Pb2ZnWO6 (Fm-3m)

This crystal was derived from Sr2ZnWO6 (Fm-3m) by replacing Sr by Pb.

Structure relaxed by r2SCAN in the program VASP. Also run on that structure: the hybrid PBE0@PBE (GPAW). Relaxed separately: PBEsol (GPAW) and the machine-learned potential PET-OMat-S.

Computing times, on virtual CPUs of a shared Intel Xeon server
Method | k-points | One run
r2SCAN (VASP) | 6×6×6 | not given
r2SCAN (GPAW) | 6×6×6 | 5.1 min on 8 CPUs
PBEsol (GPAW) | 6×6×6 | 1.9 min on 2 CPUs
r2SCAN+rVV10 (VASP) | 6×6×6 | not given
PBE0@PBE (GPAW) | 3×3×3 | 79 s on 4 CPUs
PET-OMat-S | n/a | under 1 s on 1 CPU
One run is the wall time to compute the 10-atom cell from scratch, at fixed geometry with those k-points, plus any analysis of its bands, orbitals and charges, which differs between methods.

A machine-learned potential finds that this structure, once disturbed, distorts and gains at least 21 meV per atom. The PBE0@PBE k-mesh misses a band edge, which was reached by a step of 0.13 eV along the r2SCAN bands. Spin-orbit coupling is left out of the properties listed below, though the crystal holds Pb and W.

data_Pb2ZnWO6
_symmetry_space_group_name_H-M 'Fm-3m'
_symmetry_Int_Tables_number 225
_cell_length_a 8.01
_cell_length_b 8.01
_cell_length_c 8.01
_cell_angle_alpha 90
_cell_angle_beta 90
_cell_angle_gamma 90
loop_
_atom_site_label
_atom_site_fract_x
_atom_site_fract_y
_atom_site_fract_z
O1 0 0 0.2403
Zn1 0 0 0.5
Pb1 0.25 0.25 0.25
W1 0 0 0

Zn has 6 O at 2.08 Å; W has 6 O at 1.92 Å.

Property | Method and value
Band gap (eV) | r2SCAN gives 3.02, PBE0@PBE gives 5.04, PBEsol gives 2.57
Formation energy (eV/atom) | r2SCAN gives −1.795, PBEsol gives −1.629
Volume per atom (Å³) | r2SCAN gives 12.85, PBEsol gives 12.64, PET-OMat-S gives 13.35
Bulk modulus (GPa) | PET-OMat-S gives 137
Harmonic-mean electron mass (m_e) | r2SCAN gives 1.412, PBEsol gives 1.357

In r2SCAN the gap is indirect; the valence edge is mainly O p and Pb s; the conduction edge is mainly W d.

At 0 K, AM05 in the program VASP finds it unstable against strain.